Trigonal Ca2Mg4SbBi3 from first principles

Ca2Mg4SbBi3 was modelled from Ca2Mg4AsBi3 (P3m1; itself made from CaMg2Bi2 by substitution) by replacing As by Sb.

Method
We optimised the atoms and lattice with plane-wave r2SCAN in VASP, keeping the symmetry. We then ran the hybrid HSE06 (VASP) on the result. For comparison we relaxed it with PBEsol (VASP).

Computing times, on virtual CPUs of a shared Intel Xeon server
Method | k-points | One run
r2SCAN (VASP) | 7×7×2 | not given
r2SCAN (GPAW) | 7×7×2 | 10 min on 8 CPUs
PBEsol (VASP) | 7×7×2 | not given
TASK (GPAW) | 7×7×2 | 15 min on 6 CPUs
HSE06 (VASP) | 4×4×1 | not given
One run is the wall time to compute the 10-atom cell from scratch, at fixed geometry with those k-points, plus any analysis of its bands, orbitals and charges, which differs between methods.

Spin-orbit coupling is left out of the properties listed below, though the crystal holds Bi.

Structure
data_Ca2Mg4SbBi3
_symmetry_space_group_name_H-M 'P3m1'
_symmetry_Int_Tables_number 156
_cell_length_a 4.725
_cell_length_b 4.725
_cell_length_c 15.349
_cell_angle_alpha 90
_cell_angle_beta 90
_cell_angle_gamma 120
loop_
_atom_site_label
_atom_site_fract_x
_atom_site_fract_y
_atom_site_fract_z
Mg1 0.3333 0.6667 0.1866
Mg2 0.6667 0.3333 0.3151
Mg3 0.3333 0.6667 0.683
Mg4 0.6667 0.3333 0.8122
Ca1 0 0 0.9992
Ca2 0 0 0.5026
Sb1 0.6667 0.3333 0.623
Bi1 0.6667 0.3333 0.1214
Bi2 0.3333 0.6667 0.3802
Bi3 0.3333 0.6667 0.8768

Stability
At 0 K, the machine-learned potential PET-OMAD-S finds no imaginary vibration in a supercell of 40 atoms.

Properties
Band gap (eV): r2SCAN gives 1.13, HSE06 gives 1.25, PBEsol gives 0.64
Formation energy (eV/atom): r2SCAN gives −0.747, PBEsol gives −0.608
Volume per atom (Å³): r2SCAN gives 29.67, PBEsol gives 29.06
Harmonic-mean electron mass (m_e): r2SCAN gives 0.313, PBEsol gives 0.292

In r2SCAN the gap is indirect; the valence edge is mainly Bi p and Sb p; the conduction edge is mainly Ca d and Mg s. TASK in the program GPAW disagrees on the band gap, giving 1.93 eV.